Cs4WO5 (I4)

The starting structure is a calculated one from the Alexandria database (agm006083153).

How was it computed?
The geometry is from HSE06 (our DFT code, 420 eV cutoff) under symmetry constraints. Values from r2SCAN (our DFT code) and the machine-learned potential SevenNet-l3i5 follow a separate relaxation.

Computing times, on virtual CPUs of a shared AMD EPYC server
Method | k-points | One run
HSE06 (our DFT code) | 5×5×5 | 2 min on 4 CPUs
r2SCAN (our DFT code) | 5×5×5 | 62 s on 1 CPU
MGGAC (VASP) | 5×5×5 | not given
mBJ (VASP) | 5×5×5 | not given
DD-PBE0 (VASP) | 3×3×3 | not given
HSE06+BSE (VASP) | 5×5×5 | not given
SevenNet-l3i5 | n/a | under 1 s on 1 CPU
One run is the wall time to compute the 10-atom cell from scratch, at fixed geometry with those k-points, plus any analysis of its bands, orbitals and charges, which differs between methods. One run of DD-PBE0 (VASP) leaves out the run for its permittivity. The time of a method with +BSE in its name includes its semilocal bands and screening, but not the run whose gap it borrows.

A machine-learned potential finds that this structure, once disturbed, distorts and gains at least 10 meV per atom. Spin-orbit coupling is left out of the properties listed below, though the crystal holds W.

What does the calculation predict?
Property | HSE06 | r2SCAN | SevenNet-l3i5
Band gap (eV) | 4.22 | 3.56 | n/a
Formation energy (eV/atom) | −1.857 | −2.061 | n/a
Volume per atom (Å³) | 24.00 | 23.43 | 25.07
Harmonic-mean electron mass (m_e) | 0.526 | 0.548 | n/a
Highest TO phonon at Γ (cm⁻¹) | n/a | n/a | 779

In HSE06 the gap is direct. mBJ in the program VASP disagrees on the harmonic-mean electron mass, giving 3.389 m_e. The hybrid DD-PBE0 in the program VASP disagrees on the band gap, giving 5.59 eV. Excitons were added by the Bethe-Salpeter equation (HSE06+BSE, in VASP), on r2SCAN bands moved rigidly to the gap of HSE06. In tests, such excitons' binding energies lay 10 to 90% above those of published calculations. The ions are held still. In a polar crystal their screening weakens the real binding, at times severalfold if it is well under 1 eV. The equation's k-mesh and limited bands can put its refractive index 5% off, or 10% near the absorption edge. HSE06's gap is often 1 to 3 eV too narrow in a wide-gap crystal, and about 1 eV in a thin film, which puts the excitons too low by as much, and an index up to 15% too high. In HSE06+BSE, the lowest direct exciton's binding energy is 1.17 eV, the lowest bright exciton's energy is 3.42 eV and the mean refractive index at 589 nm is 1.89. The binding energy counts from the smallest direct gap, and that exciton is dark or weak.

What is known of its stability?
At 0 K, PBEsol in our DFT code finds it unstable, with imaginary vibration at the zone centre (down to 67i cm⁻¹).

Where are the atoms?
The crystal is tetragonal (I4). Its primitive cell in extended XYZ format, in Å:
10
Lattice="-4.427 4.427 3.0621 4.427 -4.427 3.0621 4.427 4.427 -3.0621" pbc="T T T"
O 0 0 5.148
O 1.749 0.575 2.928
O 5.002 2.678 -0.134
O 2.678 3.852 -0.134
O -0.575 1.749 2.928
Cs 2.646 1.004 -0.003
Cs 1.004 6.208 -0.003
Cs 1.781 3.424 3.059
Cs 3.424 -1.781 3.059
W 0 0 3.358

Cs has 5 O at 2.85 to 3.34 Å; W has 5 O at 1.79 to 1.89 Å.